Tetragonal YAlN2 from first principles

YAlN2 was built from ScAlN2 (P4/nmm; itself made from ScN by substitution) by replacing Sc by Y.

r2SCAN: meta-GGA DFT (VASP), gave the structure
PBEsol: plane-wave DFT (Quantum ESPRESSO), relaxed for itself
MACE-MPA-0: machine-learned potential, relaxed for itself
PBE: plane-wave DFT (GPAW), at the r2SCAN geometry

Computing times, on virtual CPUs of a shared server
Method | k-points | One run
r2SCAN (VASP) | 13×13×5 | not given
r2SCAN (GPAW) | 13×13×5 | 5.7 min on 8 CPUs
PBEsol (Quantum ESPRESSO) | 13×13×5 | not given
PBE (GPAW) | 13×13×5 | 3.7 min on 2 CPUs
SCAN (VASP) | 13×13×5 | not given
MACE-MPA-0 | n/a | under 1 s on 1 CPU
One run is the wall time to compute the 8-atom cell from scratch, at fixed geometry with those k-points, plus any analysis of its bands, orbitals and charges, which differs between methods.

A machine-learned potential finds that this structure, once disturbed, distorts and gains at least 233 meV per atom.

The crystal is tetragonal (P4/nmm). Its primitive cell in POSCAR format:
YAlN2
1.0
3.3253 0 0
0 3.3253 0
0 0 8.6777
N Al Y
4 2 2
Direct
0.5 0 0.6011
0 0.5 0.3989
0.5 0 0.1531
0 0.5 0.8469
0 0.5 0.6135
0.5 0 0.3865
0.5 0 0.8535
0 0.5 0.1465

Y has 6 N at 2.19 to 2.60 Å; Al has 6 N at 1.86 to 2.35 Å.

Band gap (eV): r2SCAN gives 0.78, PBEsol gives 0.27, PBE gives 0.39
Formation energy (eV/atom): r2SCAN gives −1.477, PBEsol gives −1.392, MACE-MPA-0 gives −1.258
Volume per atom (Å³): r2SCAN gives 11.99, PBEsol gives 11.82, MACE-MPA-0 gives 12.22
Harmonic-mean hole mass (m_e): r2SCAN gives 0.44, PBE gives 0.42

In r2SCAN the gap is direct; the valence edge is mainly N p; the conduction edge is mainly Y d.

At 0 K, MACE-MPA-0 finds it unstable, with imaginary vibration at the zone centre (down to 321i cm⁻¹).